Relaxed structures: Sc8GeAs5

In Sc8GeAs5, one As atom in 10 (site 1 of 2) was replaced by P or Sb. All runs used one cell of 28 atoms, in which the atoms and the lattice relaxed.

Sc8GeAs5 (I-4), relaxed in r2SCAN:
{"group": "I-4", "cell": {"a": 8.179, "c": 8.16}, "sites": [["As", "2c", 0, 0.5, 0.25], ["As", "8g", 0.1249, 0.7498, 0.6246], ["Ge", "2a", 0, 0, 0], ["Sc", "8g", 0.0683, 0.8204, 0.3053], ["Sc", "8g", 0.0694, 0.6805, 0.9439]]}

Sc8GeAs5 (I-4), relaxed in PBEsol:
{"group": "I-4", "cell": {"a": 8.088, "c": 8.078}, "sites": [["As", "2c", 0, 0.5, 0.25], ["As", "8g", 0.1251, 0.75, 0.6248], ["Ge", "2a", 0, 0, 0], ["Sc", "8g", 0.0695, 0.8206, 0.3049], ["Sc", "8g", 0.0704, 0.679, 0.9447]]}

Sc8GeAs5 (I-4), relaxed in r2SCAN+rVV10:
{"group": "I-4", "cell": {"a": 8.15, "c": 8.134}, "sites": [["As", "2c", 0, 0.5, 0.25], ["As", "8g", 0.1249, 0.7498, 0.6246], ["Ge", "2a", 0, 0, 0], ["Sc", "8g", 0.0687, 0.8206, 0.3051], ["Sc", "8g", 0.0697, 0.6802, 0.9442]]}

Sc8GeAs5 (I-4), relaxed in HSE06:
{"group": "I-4", "cell": {"a": 8.173, "c": 8.13}, "sites": [["As", "2c", 0, 0.5, 0.25], ["As", "8g", 0.1255, 0.7499, 0.6247], ["Ge", "2a", 0, 0, 0], ["Sc", "8g", 0.068, 0.8208, 0.3059], ["Sc", "8g", 0.0693, 0.6796, 0.9436]]}

P substituting for As (site 1 of 2) in Sc8GeAs5 (I-4), 1 in 10, relaxed in r2SCAN:
{"group": "P-4", "cell": {"a": 8.147, "c": 8.169}, "sites": [["As", "1c", 0.5, 0.5, 0], ["As", "4h", 0.1233, 0.2507, 0.876], ["As", "4h", 0.25, 0.6241, 0.6257], ["Ge", "2g", 0, 0.5, 0.2512], ["P", "1b", 0, 0, 0.5], ["Sc", "4h", 0.0667, 0.3129, 0.5543], ["Sc", "4h", 0.0681, 0.1797, 0.1973], ["Sc", "4h", 0.1801, 0.5698, 0.9458], ["Sc", "4h", 0.3195, 0.5706, 0.3066]]}

P substituting for As (site 1 of 2) in Sc8GeAs5 (I-4), 1 in 10, relaxed in PBEsol:
{"group": "P-4", "cell": {"a": 8.061, "c": 8.076}, "sites": [["As", "1c", 0.5, 0.5, 0], ["As", "4h", 0.1242, 0.2506, 0.8764], ["As", "4h", 0.2498, 0.6243, 0.6252], ["Ge", "2g", 0, 0.5, 0.2514], ["P", "1b", 0, 0, 0.5], ["Sc", "4h", 0.0679, 0.3137, 0.5545], ["Sc", "4h", 0.0691, 0.1778, 0.1981], ["Sc", "4h", 0.1796, 0.5706, 0.9457], ["Sc", "4h", 0.3212, 0.5711, 0.3057]]}

P substituting for As (site 1 of 2) in Sc8GeAs5 (I-4), 1 in 10, relaxed in r2SCAN+rVV10:
{"group": "P-4", "cell": {"a": 8.119, "c": 8.142}, "sites": [["As", "1c", 0.5, 0.5, 0], ["As", "4h", 0.1234, 0.2506, 0.8761], ["As", "4h", 0.2499, 0.6239, 0.6256], ["Ge", "2g", 0, 0.5, 0.2512], ["P", "1b", 0, 0, 0.5], ["Sc", "4h", 0.0672, 0.3133, 0.5542], ["Sc", "4h", 0.0685, 0.1793, 0.1976], ["Sc", "4h", 0.1799, 0.5701, 0.9459], ["Sc", "4h", 0.3199, 0.5708, 0.3063]]}

P substituting for As (site 1 of 2) in Sc8GeAs5 (I-4), 1 in 10, relaxed in HSE06:
{"group": "P-4", "cell": {"a": 8.133, "c": 8.155}, "sites": [["As", "1c", 0.5, 0.5, 0], ["As", "4h", 0.1229, 0.251, 0.8765], ["As", "4h", 0.2501, 0.6239, 0.6258], ["Ge", "2g", 0, 0.5, 0.2518], ["P", "1b", 0, 0, 0.5], ["Sc", "4h", 0.0664, 0.3121, 0.5546], ["Sc", "4h", 0.0679, 0.1793, 0.1976], ["Sc", "4h", 0.1801, 0.5701, 0.9458], ["Sc", "4h", 0.3204, 0.571, 0.307]]}

Sb substituting for As (site 1 of 2) in Sc8GeAs5 (I-4), 1 in 10, relaxed in r2SCAN:
{"group": "P-4", "cell": {"a": 8.257, "c": 8.153}, "sites": [["As", "1c", 0.5, 0.5, 0], ["As", "4h", 0.1286, 0.249, 0.8726], ["As", "4h", 0.2512, 0.6274, 0.6254], ["Ge", "2g", 0, 0.5, 0.2477], ["Sb", "1b", 0, 0, 0.5], ["Sc", "4h", 0.0705, 0.1831, 0.188], ["Sc", "4h", 0.0717, 0.3337, 0.5572], ["Sc", "4h", 0.1787, 0.5658, 0.9423], ["Sc", "4h", 0.3188, 0.5676, 0.3055]]}

Sb substituting for As (site 1 of 2) in Sc8GeAs5 (I-4), 1 in 10, relaxed in PBEsol:
{"group": "P-4", "cell": {"a": 8.154, "c": 8.087}, "sites": [["As", "1c", 0.5, 0.5, 0], ["As", "4h", 0.1273, 0.2493, 0.872], ["As", "4h", 0.2507, 0.6273, 0.6253], ["Ge", "2g", 0, 0.5, 0.2474], ["Sb", "1b", 0, 0, 0.5], ["Sc", "4h", 0.0719, 0.1819, 0.1882], ["Sc", "4h", 0.0731, 0.3332, 0.5558], ["Sc", "4h", 0.1792, 0.5673, 0.9435], ["Sc", "4h", 0.3203, 0.5689, 0.3049]]}

Sb substituting for As (site 1 of 2) in Sc8GeAs5 (I-4), 1 in 10, relaxed in r2SCAN+rVV10:
{"group": "P-4", "cell": {"a": 8.229, "c": 8.124}, "sites": [["As", "1c", 0.5, 0.5, 0], ["As", "4h", 0.1289, 0.2489, 0.8725], ["As", "4h", 0.2512, 0.6279, 0.6253], ["Ge", "2g", 0, 0.5, 0.2477], ["Sb", "1b", 0, 0, 0.5], ["Sc", "4h", 0.0708, 0.1827, 0.1881], ["Sc", "4h", 0.0718, 0.3339, 0.557], ["Sc", "4h", 0.1783, 0.5661, 0.9425], ["Sc", "4h", 0.3192, 0.568, 0.3053]]}

Sb substituting for As (site 1 of 2) in Sc8GeAs5 (I-4), 1 in 10, relaxed in HSE06:
{"group": "P-4", "cell": {"a": 8.282, "c": 8.071}, "sites": [["As", "1c", 0.5, 0.5, 0], ["As", "4h", 0.1343, 0.2489, 0.8723], ["As", "4h", 0.2506, 0.632, 0.625], ["Ge", "2g", 0, 0.5, 0.2476], ["Sb", "1b", 0, 0, 0.5], ["Sc", "4h", 0.0693, 0.1804, 0.1862], ["Sc", "4h", 0.0704, 0.3348, 0.5586], ["Sc", "4h", 0.1769, 0.5645, 0.9405], ["Sc", "4h", 0.3208, 0.566, 0.3069]]}
